Relaxed structures: Sn4Se5

Shear strain was applied to Sn4Se5 between [100] and [001]. The strain is the decrease of the right angle between them, in hundredths of a radian. Only the atoms relaxed in the strained cells.

Sn4Se5 (I4/m), +1.5% shear strain between [100] and [001], relaxed in r2SCAN (VASP):
{"group": "P-1", "cell": {"a": 5.853, "b": 7.109, "c": 7.109, "alpha": 80.71, "beta": 66.3, "gamma": 66.3}, "sites": [["Se", "1a", 0, 0, 0], ["Se", "2i", 0.1921, 0.2069, 0.4048], ["Se", "2i", 0.4023, 0.4047, 0.793], ["Sn", "2i", 0.0913, 0.6136, 0.2039], ["Sn", "2i", 0.297, 0.7961, 0.6136]]}

Sn4Se5 (I4/m), +1.5% shear strain between [100] and [001], relaxed in PBEsol (GPAW):
{"group": "P-1", "cell": {"a": 5.798, "b": 7.022, "c": 7.022, "alpha": 80.65, "beta": 66.22, "gamma": 66.22}, "sites": [["Se", "1a", 0, 0, 0], ["Se", "2i", 0.196, 0.2036, 0.4006], ["Se", "2i", 0.4027, 0.4006, 0.7964], ["Sn", "2i", 0.0913, 0.6121, 0.2047], ["Sn", "2i", 0.2984, 0.7953, 0.6122]]}

Sn4Se5 (I4/m), +3% shear strain between [100] and [001], relaxed in r2SCAN (VASP):
{"group": "P-1", "cell": {"a": 5.854, "b": 7.081, "c": 7.081, "alpha": 81.09, "beta": 66.81, "gamma": 66.81}, "sites": [["Se", "1a", 0, 0, 0], ["Se", "2i", 0.19, 0.2069, 0.4048], ["Se", "2i", 0.4035, 0.4045, 0.7929], ["Sn", "2i", 0.0912, 0.6136, 0.204], ["Sn", "2i", 0.2989, 0.796, 0.6138]]}

Sn4Se5 (I4/m), +3% shear strain between [100] and [001], relaxed in PBEsol (GPAW):
{"group": "P-1", "cell": {"a": 5.799, "b": 6.994, "c": 6.994, "alpha": 81.04, "beta": 66.73, "gamma": 66.73}, "sites": [["Se", "1a", 0, 0, 0], ["Se", "2i", 0.194, 0.2035, 0.4006], ["Se", "2i", 0.4039, 0.4004, 0.7964], ["Sn", "2i", 0.0909, 0.6121, 0.2048], ["Sn", "2i", 0.3006, 0.7952, 0.6123]]}

Sn4Se5 (I4/m), +4.5% shear strain between [100] and [001], relaxed in r2SCAN (VASP):
{"group": "P-1", "cell": {"a": 5.855, "b": 7.053, "c": 7.053, "alpha": 81.48, "beta": 67.31, "gamma": 67.31}, "sites": [["Se", "1a", 0, 0, 0], ["Se", "2i", 0.1878, 0.2069, 0.4049], ["Se", "2i", 0.4048, 0.4042, 0.7927], ["Sn", "2i", 0.0912, 0.6136, 0.2041], ["Sn", "2i", 0.3007, 0.7959, 0.614]]}

Sn4Se5 (I4/m), +4.5% shear strain between [100] and [001], relaxed in PBEsol (GPAW):
{"group": "P-1", "cell": {"a": 5.8, "b": 6.966, "c": 6.966, "alpha": 81.43, "beta": 67.24, "gamma": 67.24}, "sites": [["Se", "1a", 0, 0, 0], ["Se", "2i", 0.1919, 0.2035, 0.4006], ["Se", "2i", 0.4052, 0.4001, 0.7963], ["Sn", "2i", 0.0905, 0.6121, 0.2049], ["Sn", "2i", 0.3028, 0.7951, 0.6125]]}
